Relaxed structures: FeNi3B4

Shear strain was applied to FeNi3B4 between [010] and [001]. The strain is the decrease of the right angle between them, in hundredths of a radian. Indices refer to the conventional cell of the ordered crystal (Pm). Only the atoms relaxed in the strained cells.

FeNi3B4 (Pm), +1.8% shear strain between [010] and [001], spin-polarized, relaxed in PBEsol:
8
Lattice="-0.011 -1.2169 3.7105 2.9638 0.0267 0 0.0509 5.6618 0.0026" pbc="T T T"
B 1.49 1.427 0.516
Ni 1.527 4.987 0.818
Ni 0.027 2.892 1.031
B 0.007 0.767 1.331
B 1.514 3.701 2.418
Ni 1.495 1.583 2.656
Fe 2.957 -0.525 2.93
B 0.033 3.028 3.154

FeNi3B4 (Pm), +3.6% shear strain between [010] and [001], spin-polarized, relaxed in PBEsol:
8
Lattice="-0.0219 -1.2169 3.7105 2.9638 0.0534 0 0.1018 5.6618 0.0026" pbc="T T T"
B 1.498 1.439 0.515
Ni 1.572 4.999 0.817
Ni 0.054 2.893 1.031
B 0.015 0.768 1.331
B 1.547 3.714 2.417
Ni 1.508 1.596 2.656
Fe 2.951 -0.498 2.931
B 0.066 3.03 3.154

FeNi3B4 (Pm), +5.4% shear strain between [010] and [001], spin-polarized, relaxed in PBEsol:
8
Lattice="-0.0329 -1.2169 3.7105 2.9638 0.0801 0 0.1528 5.6618 0.0026" pbc="T T T"
B 1.506 1.45 0.515
Ni 1.617 5.012 0.816
Ni 0.081 2.893 1.032
B 0.022 0.769 1.332
B 1.579 3.726 2.416
Ni 1.521 1.609 2.655
Fe 2.944 -0.471 2.932
B 0.1 3.032 3.155
